Relaxed structures: Ba2LaTaO6

In Ba2LaTaO6, one O atom in 24 (4-fold site) was replaced by P, Cl or As. All runs used one cell of 40 atoms, in which the atoms and the lattice relaxed.

P substituting for O (4-fold site) in Ba2LaTaO6 (C2/m), 1 in 24, spin-polarized, relaxed in r2SCAN:
40
Lattice="-3.7318 6.2739 5.0767 -3.5902 -6.1528 5.0308 10.6404 -0.1215 -0.1494" pbc="T T T"
La 0.298 -0.021 0.156
O 2.417 -0.507 0.932
Ba 7.489 -0.202 1.031
O -0.964 1.741 1.417
O -0.798 -1.61 1.49
P 4.746 -1.442 1.567
O 4.048 1.789 1.662
Ta -1.833 3.119 2.554
Ta 3.245 0.242 2.65
O 1.671 1.353 2.896
O 7.851 -1.772 3.411
O 7.844 1.591 3.454
Ba 5.324 3.21 3.654
Ba 5.366 -3.523 3.779
O 2.335 -1.132 3.787
O -0.365 -2.962 3.887
Ba -0.25 -0.164 3.889
O -0.414 3.258 3.901
O 4.451 0.642 4.123
La 6.764 -0.058 4.768
La 1.795 2.822 4.788
La 1.681 -3.18 4.979
O 3.8 3.108 5.996
O 3.695 -3.068 6.137
Ba -1.863 -2.84 6.13
O -1.715 0.023 6.214
Ba -1.827 3.038 6.232
O 0.786 -1.404 6.409
Ba 3.326 -0.207 6.395
O 0.814 1.34 6.361
O -4.538 -1.563 6.499
O -4.401 1.787 6.607
Ta -0.141 -0.024 7.473
Ta -5.477 3.133 7.553
O 4.194 -1.715 8.499
O -1.05 -1.476 8.48
O 4.175 1.655 8.476
O -1.017 1.423 8.594
Ba -3.576 -0.116 8.679
O 1.431 -0.025 8.77

P substituting for O (4-fold site) in Ba2LaTaO6 (C2/m), 1 in 24, spin-polarized, relaxed in PBEsol:
40
Lattice="-3.7072 6.2309 5.0383 -3.5608 -6.1085 4.9943 10.548 -0.1257 -0.1583" pbc="T T T"
La 0.313 -0.009 0.174
O 2.437 -0.54 0.901
Ba 7.427 -0.247 1.027
O -0.761 -1.583 1.498
P 4.681 -1.445 1.533
O 4.014 1.799 1.671
Ta -1.824 3.095 2.53
Ta 3.213 0.237 2.637
O 1.61 1.327 2.812
O 7.771 -1.756 3.379
O 7.73 1.575 3.393
Ba 5.285 3.189 3.624
Ba 5.308 -3.512 3.731
O 2.289 -1.117 3.777
O -0.376 -2.931 3.883
Ba -0.249 -0.181 3.864
O -0.416 3.206 3.895
O 4.399 0.647 4.117
La 6.69 -0.066 4.717
La 1.776 2.783 4.735
La 1.661 -3.174 4.942
O 3.772 3.15 5.91
O 3.668 -2.973 6.056
Ba -1.85 -2.802 6.081
O -1.7 0.046 6.144
Ba -1.814 3.013 6.172
O 0.842 1.335 6.328
O -4.541 -4.384 6.375
O 0.775 -1.407 6.355
Ba 3.278 -0.23 6.352
O -4.453 -1.543 6.478
O -4.355 1.776 6.554
Ta -0.143 -0.024 7.418
Ta -5.438 3.109 7.495
O 4.152 -1.698 8.443
O -1.088 -1.47 8.404
O 4.096 1.637 8.383
O -1.01 1.423 8.53
Ba -3.536 -0.146 8.606
O 1.417 -0.05 8.72

Cl substituting for O (4-fold site) in Ba2LaTaO6 (C2/m), 1 in 24, relaxed in r2SCAN:
40
Lattice="-3.6968 6.2631 4.9735 -3.5491 -6.2183 5.0245 10.6399 -0.1276 -0.0695" pbc="T T T"
La 0.23 -0.04 0.127
O 2.298 -0.64 1.023
Ba 7.365 -0.017 1.082
O 4.248 1.311 1.223
O -0.934 1.612 1.535
Cl 4.912 -1.635 1.906
Ta 3.236 0.221 2.536
Ta -1.824 3.142 2.542
O 1.908 1.505 2.875
O 7.913 -1.75 3.396
O 7.885 1.66 3.65
O -2.614 -4.461 3.748
Ba 5.368 3.195 3.673
O -0.263 -2.875 3.784
O 2.437 -1.114 3.78
Ba -0.232 -0.115 3.828
O 4.586 0.607 3.917
O -0.377 3.356 3.878
Ba 5.469 -3.588 4.017
La 6.802 -0.084 4.826
La 1.777 2.886 4.761
La 1.754 -3.145 4.953
Ba -1.843 -2.839 6.027
O 3.738 2.766 6.062
O 3.735 -3.391 6.187
O -1.689 -0.111 6.204
O 0.842 1.196 6.163
Ba -1.906 2.961 6.184
O -4.503 -1.764 6.302
Ba 3.391 -0.077 6.323
O -4.59 4.499 6.252
O 0.756 -1.601 6.534
O -4.398 1.639 6.602
Ta -0.098 -0.044 7.448
Ta 5.183 2.998 7.379
O 4.231 -1.713 8.36
O -0.916 1.518 8.414
O -1.022 -1.331 8.712
Ba -3.569 -0.07 8.683
O 1.502 0.022 8.72

Cl substituting for O (4-fold site) in Ba2LaTaO6 (C2/m), 1 in 24, relaxed in PBEsol:
40
Lattice="-3.6981 6.1802 4.944 -3.5688 -6.1693 5.023 10.5906 -0.1113 -0.127" pbc="T T T"
La 0.258 -0.035 0.134
O 2.356 -0.624 0.919
Ba 7.447 0.004 1.054
O 4.11 1.493 1.335
O -0.878 1.649 1.473
Cl 4.985 -1.489 1.825
Ta 3.177 0.203 2.514
Ta -1.824 3.108 2.518
O 1.76 1.386 2.893
O 7.814 -1.767 3.368
O 7.872 1.579 3.52
O 7.948 -4.602 3.55
O 2.411 -1.243 3.638
Ba 5.264 3.159 3.605
O -0.333 -2.859 3.842
Ba -0.27 -0.168 3.829
Ba 5.417 -3.52 3.926
O 4.488 0.578 3.936
O -0.407 3.346 3.877
La 6.736 -0.083 4.737
La 1.73 2.84 4.721
La 1.707 -3.146 4.927
Ba -1.848 -2.864 6.037
O 3.709 2.734 5.953
O 3.718 -3.386 6.066
O -1.707 -0.151 6.13
Ba -1.872 2.912 6.143
O 0.749 1.291 6.198
O -4.541 -1.685 6.338
Ba 3.324 -0.1 6.287
O -4.612 4.503 6.289
O 0.839 -1.499 6.422
O -4.333 1.647 6.559
Ta 5.126 2.95 7.295
Ta -0.139 -0.065 7.398
O 4.078 -1.752 8.29
O -1.072 1.381 8.413
O -1.008 -1.482 8.541
Ba -3.575 -0.106 8.587
O 1.441 0.025 8.687

As substituting for O (4-fold site) in Ba2LaTaO6 (C2/m), 1 in 24, spin-polarized, relaxed in r2SCAN:
40
Lattice="-3.7588 6.2967 5.0789 -3.5924 -6.157 5.0279 10.6595 -0.1429 -0.1664" pbc="T T T"
La 0.338 -0.023 0.179
O 2.444 -0.53 0.936
Ba 7.56 -0.234 0.993
O -0.998 1.742 1.426
O -0.777 -1.631 1.468
As 4.803 -1.448 1.605
O 4.008 1.814 1.66
Ta -1.846 3.132 2.561
Ta 3.206 0.271 2.659
O 1.61 1.348 2.84
O 7.904 -1.785 3.396
O 7.859 1.597 3.475
Ba 5.329 3.225 3.64
Ba 5.39 -3.589 3.793
O 2.314 -1.1 3.809
O -0.345 -2.978 3.863
Ba -0.271 -0.178 3.9
O -0.409 3.284 3.886
O 4.391 0.707 4.135
La 6.728 -0.077 4.716
La 1.797 2.807 4.761
La 1.682 -3.194 4.97
O 3.793 3.122 5.987
Ba -1.865 -2.819 6.104
O 3.673 -3.075 6.159
O -1.75 0.029 6.224
Ba -1.852 3.023 6.208
O 0.79 1.332 6.324
O 0.75 -1.408 6.383
Ba 3.312 -0.219 6.393
O -4.568 -1.564 6.468
O -4.44 1.783 6.598
Ta -0.157 -0.023 7.457
Ta -5.498 3.143 7.546
O 4.223 -1.71 8.495
O -1.051 -1.475 8.477
O 4.176 1.658 8.473
O -1.006 1.43 8.593
Ba -3.589 -0.116 8.652
O 1.442 -0.034 8.73

As substituting for O (4-fold site) in Ba2LaTaO6 (C2/m), 1 in 24, spin-polarized, relaxed in PBEsol:
40
Lattice="-3.7361 6.2532 5.0365 -3.5641 -6.1147 4.9912 10.5708 -0.1479 -0.1758" pbc="T T T"
La 0.353 -0.009 0.198
O 2.461 -0.562 0.907
Ba 7.503 -0.276 0.985
O -1.017 1.719 1.397
O -0.74 -1.609 1.469
As 4.75 -1.455 1.58
O 3.974 1.822 1.663
Ta -1.837 3.109 2.538
Ta 3.175 0.265 2.64
O 1.552 1.319 2.753
O 7.828 -1.767 3.358
O 7.753 1.588 3.43
Ba 5.293 3.203 3.604
Ba 5.331 -3.583 3.751
O 2.271 -1.086 3.799
O -0.357 -2.942 3.857
Ba -0.271 -0.193 3.873
O -0.407 3.241 3.877
O 4.347 0.706 4.121
La 6.654 -0.088 4.66
La 1.78 2.766 4.703
La 1.661 -3.187 4.93
O 3.766 3.153 5.893
O 3.643 -2.994 6.081
Ba -1.852 -2.784 6.052
Ba -1.845 2.995 6.14
O -1.738 0.045 6.151
O 0.74 -1.415 6.329
Ba 3.264 -0.24 6.345
O 0.813 1.323 6.281
O -4.489 -1.55 6.439
O -4.399 1.765 6.547
Ta -0.162 -0.025 7.397
Ta -5.463 3.117 7.484
O 4.184 -1.692 8.433
O -1.088 -1.47 8.401
O 4.097 1.642 8.381
O -1.001 1.429 8.526
Ba -3.553 -0.149 8.576
O 1.428 -0.057 8.674
